Relaxed structures: ScInAl2N4

In ScInAl2N4, every Al atom was replaced by Ga or Y. Each began in the structure of ScInAl2N4, and the atoms and the lattice relaxed within its symmetry.

ScInAl2N4 (Cm), relaxed in r2SCAN (VASP):
{"group": "Cm", "cell": {"a": 10.123, "b": 3.065, "c": 5.377, "beta": 100.13}, "sites": [["Al", "2a", 0.2535, 0, 0.7559], ["Al", "2a", 0.4959, 0.5, 0.9875], ["In", "2a", 0.2504, 0.5, 0.2485], ["N", "2a", 0.1225, 0, 0.3867], ["N", "2a", 0.1235, 0.5, 0.8732], ["N", "2a", 0.3685, 0.5, 0.6507], ["N", "2a", 0.3848, 0, 0.0936], ["Sc", "2a", 0.0009, 0.5, 0.5038]]}

ScInAl2N4 (Cm), relaxed in PBEsol (Quantum ESPRESSO):
{"group": "Cm", "cell": {"a": 10.095, "b": 3.061, "c": 5.35, "beta": 100.18}, "sites": [["Al", "2a", 0.2533, 0, 0.7565], ["Al", "2a", 0.4976, 0.5, 0.9919], ["In", "2a", 0.2506, 0.5, 0.2493], ["N", "2a", 0.1203, 0, 0.3824], ["N", "2a", 0.1242, 0.5, 0.8717], ["N", "2a", 0.3691, 0.5, 0.6493], ["N", "2a", 0.3847, 0, 0.0948], ["Sc", "2a", 0.0001, 0.5, 0.5041]]}

ScInAl2N4 (Cm), relaxed in LDA (SIESTA):
{"group": "Cm", "cell": {"a": 10.029, "b": 3.042, "c": 5.314, "beta": 100.22}, "sites": [["Al", "2a", 0.2527, 0, 0.7555], ["Al", "2a", 0.4981, 0.5, 0.9923], ["In", "2a", 0.2511, 0.5, 0.2492], ["N", "2a", 0.1201, 0, 0.3836], ["N", "2a", 0.1241, 0.5, 0.8714], ["N", "2a", 0.3692, 0.5, 0.6498], ["N", "2a", 0.3853, 0, 0.0943], ["Sc", "2a", 0.4994, 0, 0.5039]]}

ScInGa2N4 (Cm), unstable to distortion according to a learned potential, relaxed in r2SCAN (VASP):
{"group": "Cm", "cell": {"a": 10.331, "b": 3.129, "c": 5.472, "beta": 99.78}, "sites": [["Ga", "2a", 0.2555, 0, 0.7479], ["Ga", "2a", 0.4945, 0.5, 0.9782], ["In", "2a", 0.2472, 0.5, 0.2455], ["N", "2a", 0.1191, 0.5, 0.8816], ["N", "2a", 0.1275, 0, 0.4032], ["N", "2a", 0.3713, 0.5, 0.6385], ["N", "2a", 0.3813, 0, 0.101], ["Sc", "2a", 0.0035, 0.5, 0.504]]}

ScInGa2N4 (Cm), unstable to distortion according to a learned potential, relaxed in PBEsol (Quantum ESPRESSO):
{"group": "Cm", "cell": {"a": 10.274, "b": 3.12, "c": 5.437, "beta": 99.89}, "sites": [["Ga", "2a", 0.2552, 0, 0.7491], ["Ga", "2a", 0.4959, 0.5, 0.9833], ["In", "2a", 0.2473, 0.5, 0.2465], ["N", "2a", 0.1205, 0.5, 0.8795], ["N", "2a", 0.1251, 0, 0.3982], ["N", "2a", 0.3716, 0.5, 0.6373], ["N", "2a", 0.3816, 0, 0.1014], ["Sc", "2a", 0.0028, 0.5, 0.5047]]}

ScInY2N4 (Cm), relaxed in LDA (SIESTA):
{"group": "Cm", "cell": {"a": 10.955, "b": 3.325, "c": 5.734, "beta": 99.22}, "sites": [["In", "2a", 0.2534, 0.5, 0.2553], ["N", "2a", 0.1176, 0, 0.381], ["N", "2a", 0.1192, 0.5, 0.8539], ["N", "2a", 0.3756, 0, 0.1352], ["N", "2a", 0.3817, 0.5, 0.6222], ["Sc", "2a", 0.0013, 0.5, 0.5031], ["Y", "2a", 0.0013, 0, 0.0061], ["Y", "2a", 0.25, 0, 0.7433]]}

ScInGa2N4 (Cm), held on the lattice of ScInAl2N4, relaxed in r2SCAN (VASP):
{"group": "Cm", "cell": {"a": 10.124, "b": 3.065, "c": 5.376, "beta": 100.13}, "sites": [["Ga", "2a", 0.2535, 0, 0.7529], ["Ga", "2a", 0.4978, 0.5, 0.9923], ["In", "2a", 0.2491, 0.5, 0.2477], ["N", "2a", 0.1218, 0, 0.3845], ["N", "2a", 0.1238, 0.5, 0.8746], ["N", "2a", 0.3705, 0.5, 0.6404], ["N", "2a", 0.3824, 0, 0.1018], ["Sc", "2a", 0.0011, 0.5, 0.5058]]}

ScInGa2N4 (Cm), held on the lattice of ScInAl2N4, relaxed in PBEsol (Quantum ESPRESSO):
{"group": "Cm", "cell": {"a": 10.095, "b": 3.061, "c": 5.35, "beta": 100.18}, "sites": [["Ga", "2a", 0.2536, 0, 0.7524], ["Ga", "2a", 0.4984, 0.5, 0.9932], ["In", "2a", 0.2489, 0.5, 0.2481], ["N", "2a", 0.1211, 0, 0.385], ["N", "2a", 0.1238, 0.5, 0.8744], ["N", "2a", 0.3711, 0.5, 0.6391], ["N", "2a", 0.3824, 0, 0.1021], ["Sc", "2a", 0.0008, 0.5, 0.5057]]}
